CaPdGa4 (Cmcm)

This crystal was modelled from CaPdIn4 (Cmcm) by replacing In by Ga.

Method
Structure relaxed by r2SCAN in the program VASP. Relaxed separately: the machine-learned potential PET-OMat-S.

Computing times, on virtual CPUs of a shared Intel Xeon server
Method | k-points | One run
r2SCAN (VASP) | 8×8×5 | not given
r2SCAN (GPAW) | 8×8×5 | 7.5 min on 8 CPUs
PET-OMat-S | n/a | under 1 s on 1 CPU
One run is the wall time to compute the 12-atom cell from scratch, at fixed geometry with those k-points, plus any analysis of its bands, orbitals and charges, which differs between methods.

The density of states is a broadened average over interpolated bands, and can be 20% or more from the value at the Fermi level itself.

Structure
The crystal is orthorhombic (Cmcm). Its primitive cell in POSCAR format:
CaPdGa4
1.0
2.1306 -7.7394 0
2.1306 7.7394 0
0 0 6.7114
Ca Pd Ga
2 2 8
Direct
0.6262 0.3738 0.75
0.3738 0.6262 0.25
0.2785 0.7215 0.75
0.7215 0.2785 0.25
0 0 0.5
0 0 0
0.4379 0.5621 0.75
0.5621 0.4379 0.25
0.8221 0.1779 0.5524
0.1779 0.8221 0.4476
0.1779 0.8221 0.0524
0.8221 0.1779 0.9476

Properties
Method | Formation energy (eV/atom) | Volume per atom (Å³) | Bulk modulus (GPa) | Density of states within 0.4 eV of E_F (states/eV per atom)
r2SCAN | −0.521 | 18.44 | n/a | 0.31
PET-OMat-S | −0.497 | 19.18 | 64 | n/a

It has no band gap in r2SCAN.

Stability
At 0 K, PET-OMat-S finds no imaginary vibration in a supercell of 24 atoms.